Relaxed structures: La2Sn2O7

Shear strain was applied to La2Sn2O7 between [001] and [110]. The strain is the decrease of the right angle between them, in hundredths of a radian. Only the atoms relaxed in the strained cells.

La2Sn2O7 (Fd-3m), relaxed in HSE06 (VASP):
{"group": "Fd-3m", "origin": 2, "cell": {"a": 10.702}, "sites": [["La", "16c", 0, 0, 0], ["O", "8a", 0.125, 0.125, 0.125], ["O", "48f", 0.0801, 0.375, 0.875], ["Sn", "16d", 0, 0, 0.5]]}

La2Sn2O7 (Fd-3m), +0.75% shear strain between [001] and [110], relaxed in HSE06 (VASP):
{"group": "C2/m", "cell": {"a": 13.061, "b": 7.568, "c": 7.568, "beta": 124.98}, "sites": [["La", "2a", 0, 0, 0], ["La", "2c", 0, 0, 0.5], ["La", "4f", 0.25, 0.25, 0.5], ["O", "4i", 0.0801, 0.5, 0.3298], ["O", "4i", 0.125, 0, 0.3742], ["O", "4i", 0.1699, 0, 0.9198], ["O", "8j", 0.1249, 0.2949, 0.0803], ["O", "8j", 0.125, 0.2949, 0.6702], ["Sn", "2b", 0, 0.5, 0], ["Sn", "2d", 0, 0.5, 0.5], ["Sn", "4e", 0.25, 0.25, 0]]}

La2Sn2O7 (Fd-3m), +0.75% shear strain between [001] and [110], relaxed in PBEsol (VASP):
{"group": "C2/m", "cell": {"a": 13.058, "b": 7.566, "c": 7.566, "beta": 124.98}, "sites": [["La", "2a", 0, 0, 0], ["La", "2c", 0, 0, 0.5], ["La", "4f", 0.25, 0.25, 0.5], ["O", "4i", 0.0822, 0.5, 0.3318], ["O", "4i", 0.125, 0, 0.3742], ["O", "4i", 0.1678, 0, 0.9175], ["O", "8j", 0.125, 0.2928, 0.0825], ["O", "8j", 0.125, 0.2928, 0.6682], ["Sn", "2b", 0, 0.5, 0], ["Sn", "2d", 0, 0.5, 0.5], ["Sn", "4e", 0.25, 0.25, 0]]}

La2Sn2O7 (Fd-3m), +0.75% shear strain between [001] and [110], relaxed in r2SCAN (VASP):
{"group": "C2/m", "cell": {"a": 13.097, "b": 7.589, "c": 7.589, "beta": 124.98}, "sites": [["La", "2a", 0, 0, 0], ["La", "2c", 0, 0, 0.5], ["La", "4f", 0.25, 0.25, 0.5], ["O", "4i", 0.0802, 0.5, 0.3299], ["O", "4i", 0.125, 0, 0.3742], ["O", "4i", 0.1698, 0, 0.9196], ["O", "8j", 0.1249, 0.2948, 0.0805], ["O", "8j", 0.125, 0.2948, 0.6701], ["Sn", "2b", 0, 0.5, 0], ["Sn", "2d", 0, 0.5, 0.5], ["Sn", "4e", 0.25, 0.25, 0]]}

La2Sn2O7 (Fd-3m), +1.5% shear strain between [001] and [110], relaxed in HSE06 (VASP):
{"group": "C2/m", "cell": {"a": 13.015, "b": 7.568, "c": 7.568, "beta": 124.69}, "sites": [["La", "2a", 0, 0, 0], ["La", "2c", 0, 0, 0.5], ["La", "4f", 0.25, 0.25, 0.5], ["O", "4i", 0.0801, 0.5, 0.3295], ["O", "4i", 0.125, 0, 0.3734], ["O", "4i", 0.1699, 0, 0.9197], ["O", "8j", 0.1249, 0.2949, 0.0804], ["O", "8j", 0.1251, 0.2949, 0.6704], ["Sn", "2b", 0, 0.5, 0], ["Sn", "2d", 0, 0.5, 0.5], ["Sn", "4e", 0.25, 0.25, 0]]}

La2Sn2O7 (Fd-3m), +1.5% shear strain between [001] and [110], relaxed in PBEsol (VASP):
{"group": "C2/m", "cell": {"a": 13.011, "b": 7.566, "c": 7.566, "beta": 124.69}, "sites": [["La", "2a", 0, 0, 0], ["La", "2c", 0, 0, 0.5], ["La", "4f", 0.25, 0.25, 0.5], ["O", "4i", 0.0822, 0.5, 0.3315], ["O", "4i", 0.125, 0, 0.3735], ["O", "4i", 0.1678, 0, 0.9174], ["O", "8j", 0.1249, 0.2928, 0.0828], ["O", "8j", 0.125, 0.2928, 0.6685], ["Sn", "2b", 0, 0.5, 0], ["Sn", "2d", 0, 0.5, 0.5], ["Sn", "4e", 0.25, 0.25, 0]]}

La2Sn2O7 (Fd-3m), +1.5% shear strain between [001] and [110], relaxed in r2SCAN (VASP):
{"group": "C2/m", "cell": {"a": 13.051, "b": 7.589, "c": 7.589, "beta": 124.69}, "sites": [["La", "2a", 0, 0, 0], ["La", "2c", 0, 0, 0.5], ["La", "4f", 0.25, 0.25, 0.5], ["O", "4i", 0.0803, 0.5, 0.3295], ["O", "4i", 0.125, 0, 0.3734], ["O", "4i", 0.1698, 0, 0.9195], ["O", "8j", 0.1249, 0.2947, 0.0807], ["O", "8j", 0.1251, 0.2948, 0.6704], ["Sn", "2b", 0, 0.5, 0], ["Sn", "2d", 0, 0.5, 0.5], ["Sn", "4e", 0.25, 0.25, 0]]}

La2Sn2O7 (Fd-3m), +2.25% shear strain between [001] and [110], relaxed in HSE06 (VASP):
{"group": "C2/m", "cell": {"a": 12.969, "b": 7.568, "c": 7.568, "beta": 124.4}, "sites": [["La", "2a", 0, 0, 0], ["La", "2c", 0, 0, 0.5], ["La", "4f", 0.25, 0.25, 0.5], ["O", "4i", 0.0802, 0.5, 0.3292], ["O", "4i", 0.125, 0, 0.3727], ["O", "4i", 0.17, 0, 0.9197], ["O", "8j", 0.1248, 0.2949, 0.0806], ["O", "8j", 0.1251, 0.2948, 0.6707], ["Sn", "2b", 0, 0.5, 0], ["Sn", "2d", 0, 0.5, 0.5], ["Sn", "4e", 0.25, 0.25, 0]]}

La2Sn2O7 (Fd-3m), +2.25% shear strain between [001] and [110], relaxed in PBEsol (VASP):
{"group": "C2/m", "cell": {"a": 12.965, "b": 7.566, "c": 7.566, "beta": 124.4}, "sites": [["La", "2a", 0, 0, 0], ["La", "2c", 0, 0, 0.5], ["La", "4f", 0.25, 0.25, 0.5], ["O", "4i", 0.0822, 0.5, 0.3311], ["O", "4i", 0.125, 0, 0.3726], ["O", "4i", 0.1679, 0, 0.9172], ["O", "8j", 0.1248, 0.2927, 0.083], ["O", "8j", 0.1251, 0.2928, 0.6689], ["Sn", "2b", 0, 0.5, 0], ["Sn", "2d", 0, 0.5, 0.5], ["Sn", "4e", 0.25, 0.25, 0]]}

La2Sn2O7 (Fd-3m), +2.25% shear strain between [001] and [110], relaxed in r2SCAN (VASP):
{"group": "C2/m", "cell": {"a": 13.004, "b": 7.589, "c": 7.589, "beta": 124.4}, "sites": [["La", "2a", 0, 0, 0], ["La", "2c", 0, 0, 0.5], ["La", "4f", 0.25, 0.25, 0.5], ["O", "4i", 0.0803, 0.5, 0.3292], ["O", "4i", 0.125, 0, 0.3727], ["O", "4i", 0.1699, 0, 0.9194], ["O", "8j", 0.1248, 0.2947, 0.0809], ["O", "8j", 0.1251, 0.2948, 0.6707], ["Sn", "2b", 0, 0.5, 0], ["Sn", "2d", 0, 0.5, 0.5], ["Sn", "4e", 0.25, 0.25, 0]]}
